Relaxed structures: YRhAu2

Films of YRhAu2 with (100) faces were cut to different thicknesses. Each has the bulk's composition, and bare surfaces. Indices refer to the conventional cell of the ordered crystal (I4/mmm). On the tetragonal axes of the simpler crystal in which Y and Rh aren't told apart, (100) is of the type {110}. The in-plane lattice was held at the bulk's, and all atoms relaxed.

YRhAu2 (I4/mmm), relaxed in LDA (our DFT code):
{"group": "I4/mmm", "cell": {"a": 3.945, "c": 8.839}, "sites": [["Au", "4d", 0, 0.5, 0.25], ["Rh", "2b", 0, 0, 0.5], ["Y", "2a", 0, 0, 0]]}

YRhAu2 (I4/mmm), relaxed in r2SCAN+SOC (our DFT code):
{"group": "I4/mmm", "cell": {"a": 4.005, "c": 9.008}, "sites": [["Au", "4d", 0, 0.5, 0.25], ["Rh", "2b", 0, 0, 0.5], ["Y", "2a", 0, 0, 0]]}

The (100) surface of YRhAu2 (I4/mmm), 4.0 Å film, relaxed in r2SCAN (our DFT code):
8
Lattice="4.0103 0 0 0 9.0371 0 0 0 14.9911" pbc="T T F"
Y 2.005 4.519 6.276
Au 0 2.091 6.508
Au 0 6.946 6.508
Rh 2.005 0 7.015
Rh 0 4.519 7.976
Au 2.005 2.428 8.483
Au 2.005 6.61 8.483
Y 0 0 8.715

The (100) surface of YRhAu2 (I4/mmm), 4.0 Å film, relaxed in PBEsol (Quantum ESPRESSO):
8
Lattice="3.9799 0 0 0 8.9058 0 0 0 14.9911" pbc="T T F"
Y 1.99 4.453 6.254
Au 0 2.011 6.539
Au 0 6.894 6.539
Rh 1.99 0 7.025
Rh 0 4.453 7.966
Au 1.99 2.441 8.452
Au 1.99 6.464 8.452
Y 0 0 8.738

The (100) surface of YRhAu2 (I4/mmm), 4.0 Å film, relaxed in LDA (our DFT code):
8
Lattice="3.9448 0 0 0 8.8395 0 0 0 14.9911" pbc="T T F"
Y 1.972 4.42 6.26
Au 0 1.987 6.557
Au 0 6.853 6.557
Rh 1.972 0 7.03
Rh 0 4.42 7.961
Au 1.972 2.433 8.435
Au 1.972 6.406 8.435
Y 0 0 8.731

The (100) surface of YRhAu2 (I4/mmm), 4.0 Å film, relaxed in r2SCAN+SOC (our DFT code):
8
Lattice="4.0054 0 0 0 9.0078 0 0 0 14.9911" pbc="T T F"
Y 2.003 4.504 6.265
Au 0 2.073 6.53
Au 0 6.935 6.53
Rh 2.003 0 7.009
Rh 0 4.504 7.982
Au 2.003 2.431 8.462
Au 2.003 6.577 8.462
Y 0 0 8.726

The (100) surface of YRhAu2 (I4/mmm), 6.0 Å film, relaxed in r2SCAN (our DFT code):
12
Lattice="4.0103 0 0 0 9.0371 0 0 0 16.9822" pbc="T T F"
Rh 2.005 0 6.54
Au 0 2.179 6.462
Y 2.005 4.519 6.525
Au 0 6.858 6.462
Y 0 0 8.491
Au 2.005 2.285 8.491
Rh 0 4.519 8.491
Au 2.005 6.752 8.491
Rh 2.005 0 10.443
Au 0 2.179 10.52
Y 2.005 4.519 10.457
Au 0 6.858 10.52

The (100) surface of YRhAu2 (I4/mmm), 6.0 Å film, relaxed in PBEsol (Quantum ESPRESSO):
12
Lattice="3.9799 0 0 0 8.9058 0 0 0 16.9822" pbc="T T F"
Rh 1.99 0 6.534
Au 0 2.122 6.496
Y 1.99 4.453 6.53
Au 0 6.784 6.496
Y 0 0 8.491
Au 1.99 2.273 8.491
Rh 0 4.453 8.491
Au 1.99 6.633 8.491
Rh 1.99 0 10.449
Au 0 2.122 10.486
Y 1.99 4.453 10.452
Au 0 6.784 10.486

The (100) surface of YRhAu2 (I4/mmm), 6.0 Å film, relaxed in LDA (our DFT code):
12
Lattice="3.9448 0 0 0 8.8395 0 0 0 16.9822" pbc="T T F"
Au 0 2.104 6.523
Y 1.972 4.42 6.539
Au 0 6.736 6.523
Rh 1.972 0 6.559
Y 0 0 8.491
Au 1.972 2.263 8.491
Rh 0 4.42 8.491
Au 1.972 6.576 8.491
Rh 1.972 0 10.424
Y 1.972 4.42 10.443
Au 0 2.104 10.459
Au 0 6.736 10.459

The (100) surface of YRhAu2 (I4/mmm), 6.0 Å film, relaxed in r2SCAN+SOC (our DFT code):
12
Lattice="4.0054 0 0 0 9.0078 0 0 0 16.9822" pbc="T T F"
Rh 2.003 0 6.527
Au 0 2.175 6.485
Y 2.003 4.504 6.515
Au 0 6.833 6.485
Y 0 0 8.491
Au 2.003 2.283 8.491
Rh 0 4.504 8.491
Au 2.003 6.725 8.491
Rh 2.003 0 10.455
Au 0 2.175 10.497
Y 2.003 4.504 10.467
Au 0 6.833 10.497

The (100) surface of YRhAu2 (I4/mmm), 8.0 Å film, relaxed in r2SCAN (our DFT code):
16
Lattice="4.0103 0 0 0 9.0371 0 0 0 18.9733" pbc="T T F"
Au 0 2.15 6.483
Y 2.005 4.519 6.465
Au 0 6.887 6.483
Rh 2.005 0 6.583
Rh 0 4.519 8.246
Y 0 0 8.495
Au 2.005 2.273 8.486
Au 2.005 6.764 8.486
Au 0 2.246 10.487
Y 2.005 4.519 10.478
Au 0 6.791 10.487
Rh 2.005 0 10.728
Rh 0 4.519 12.39
Y 0 0 12.509
Au 2.005 2.368 12.491
Au 2.005 6.669 12.491

The (100) surface of YRhAu2 (I4/mmm), 8.0 Å film, relaxed in PBEsol (Quantum ESPRESSO):
16
Lattice="3.9799 0 0 0 8.9058 0 0 0 18.9733" pbc="T T F"
Au 0 2.098 6.52
Y 1.99 4.453 6.475
Au 0 6.808 6.52
Rh 1.99 0 6.584
Rh 0 4.453 8.257
Y 0 0 8.52
Au 1.99 2.244 8.494
Au 1.99 6.661 8.494
Au 0 2.208 10.479
Y 1.99 4.453 10.453
Au 0 6.697 10.479
Rh 1.99 0 10.716
Rh 0 4.453 12.389
Y 0 0 12.498
Au 1.99 2.355 12.453
Au 1.99 6.551 12.453

The (100) surface of YRhAu2 (I4/mmm), 8.0 Å film, relaxed in LDA (our DFT code):
16
Lattice="3.9448 0 0 0 8.8395 0 0 0 18.9733" pbc="T T F"
Y 1.972 4.42 6.493
Rh 1.972 0 6.613
Au 0 2.075 6.555
Au 0 6.764 6.555
Rh 0 4.42 8.261
Y 0 0 8.532
Au 1.972 2.232 8.504
Au 1.972 6.608 8.504
Y 1.972 4.42 10.441
Au 0 2.188 10.47
Au 0 6.652 10.47
Rh 1.972 0 10.713
Au 1.972 2.344 12.418
Rh 0 4.42 12.361
Au 1.972 6.495 12.418
Y 0 0 12.48

The (100) surface of YRhAu2 (I4/mmm), 8.0 Å film, relaxed in r2SCAN+SOC (our DFT code):
16
Lattice="4.0054 0 0 0 9.0078 0 0 0 18.9733" pbc="T T F"
Au 0 2.142 6.507
Y 2.003 4.504 6.454
Au 0 6.866 6.507
Rh 2.003 0 6.574
Rh 0 4.504 8.243
Y 0 0 8.507
Au 2.003 2.265 8.488
Au 2.003 6.743 8.488
Au 0 2.239 10.486
Y 2.003 4.504 10.466
Au 0 6.769 10.486
Rh 2.003 0 10.73
Rh 0 4.504 12.399
Y 0 0 12.519
Au 2.003 2.362 12.466
Au 2.003 6.646 12.466
